Relaxed structures: PtNi3

In PtNi3, one Pt atom in 8 was replaced by Al or Ga. All runs used one cell of 32 atoms, in which the atoms and the lattice relaxed.

Al substituting for Pt in PtNi3 (Cmmm), 1 in 8, spin-polarized, relaxed in r2SCAN:
{"group": "Fmm2", "cell": {"a": 7.184, "b": 10.244, "c": 20.518}, "sites": [["Al", "4a", 0, 0, 0.4374], ["Ni", "4a", 0, 0, 0.1883], ["Ni", "4a", 0, 0, 0.3126], ["Ni", "4a", 0, 0, 0.6901], ["Ni", "4a", 0, 0, 0.811], ["Ni", "8c", 0, 0.2482, 0.4392], ["Ni", "8c", 0, 0.2486, 0.5604], ["Ni", "16e", 0.2472, 0.1238, 0.3766], ["Ni", "16e", 0.2493, 0.1252, 0.6241], ["Ni", "16e", 0.2496, 0.1315, 0.9989], ["Ni", "16e", 0.2499, 0.1184, 0.2506], ["Pt", "4a", 0, 0, 0.0644], ["Pt", "4a", 0, 0, 0.5606], ["Pt", "4a", 0, 0, 0.9348], ["Pt", "8c", 0, 0.2469, 0.3149], ["Pt", "8c", 0, 0.2483, 0.6854]]}

Al substituting for Pt in PtNi3 (Cmmm), 1 in 8, spin-polarized, relaxed in PBEsol:
{"group": "Fmm2", "cell": {"a": 7.151, "b": 10.173, "c": 20.38}, "sites": [["Al", "4a", 0, 0, 0.4368], ["Ni", "4a", 0, 0, 0.1889], ["Ni", "4a", 0, 0, 0.3127], ["Ni", "4a", 0, 0, 0.6896], ["Ni", "4a", 0, 0, 0.8112], ["Ni", "8c", 0, 0.2476, 0.439], ["Ni", "8c", 0, 0.2488, 0.5605], ["Ni", "16e", 0.2472, 0.1238, 0.3761], ["Ni", "16e", 0.2491, 0.1248, 0.6244], ["Ni", "16e", 0.2496, 0.1308, 0.9991], ["Ni", "16e", 0.2496, 0.1192, 0.2505], ["Pt", "4a", 0, 0, 0.0641], ["Pt", "4a", 0, 0, 0.5611], ["Pt", "4a", 0, 0, 0.9353], ["Pt", "8c", 0, 0.249, 0.3148], ["Pt", "8c", 0, 0.2499, 0.6855]]}

Ga substituting for Pt in PtNi3 (Cmmm), 1 in 8, spin-polarized, relaxed in r2SCAN:
{"group": "Fmm2", "cell": {"a": 7.187, "b": 10.244, "c": 20.534}, "sites": [["Ga", "4a", 0, 0, 0.4365], ["Ni", "4a", 0, 0, 0.1884], ["Ni", "4a", 0, 0, 0.3119], ["Ni", "4a", 0, 0, 0.6899], ["Ni", "4a", 0, 0, 0.8109], ["Ni", "8c", 0, 0.2487, 0.4392], ["Ni", "8c", 0, 0.2489, 0.5605], ["Ni", "16e", 0.2477, 0.1241, 0.3764], ["Ni", "16e", 0.2493, 0.1253, 0.6243], ["Ni", "16e", 0.2495, 0.1316, 0.9992], ["Ni", "16e", 0.2498, 0.1184, 0.2505], ["Pt", "4a", 0, 0, 0.0646], ["Pt", "4a", 0, 0, 0.5613], ["Pt", "4a", 0, 0, 0.9349], ["Pt", "8c", 0, 0.2473, 0.3149], ["Pt", "8c", 0, 0.2483, 0.6854]]}

Ga substituting for Pt in PtNi3 (Cmmm), 1 in 8, spin-polarized, relaxed in PBEsol:
{"group": "Fmm2", "cell": {"a": 7.153, "b": 10.173, "c": 20.392}, "sites": [["Ga", "4a", 0, 0, 0.436], ["Ni", "4a", 0, 0, 0.189], ["Ni", "4a", 0, 0, 0.3121], ["Ni", "4a", 0, 0, 0.6894], ["Ni", "4a", 0, 0, 0.8111], ["Ni", "8c", 0, 0.2479, 0.4391], ["Ni", "8c", 0, 0.2491, 0.5606], ["Ni", "16e", 0.2475, 0.124, 0.376], ["Ni", "16e", 0.2492, 0.1249, 0.6245], ["Ni", "16e", 0.2496, 0.1192, 0.2505], ["Ni", "16e", 0.2496, 0.1308, 0.9993], ["Pt", "4a", 0, 0, 0.0642], ["Pt", "4a", 0, 0, 0.5617], ["Pt", "4a", 0, 0, 0.9354], ["Pt", "8c", 0, 0.2495, 0.3148], ["Pt", "8c", 0, 0.2499, 0.6856]]}
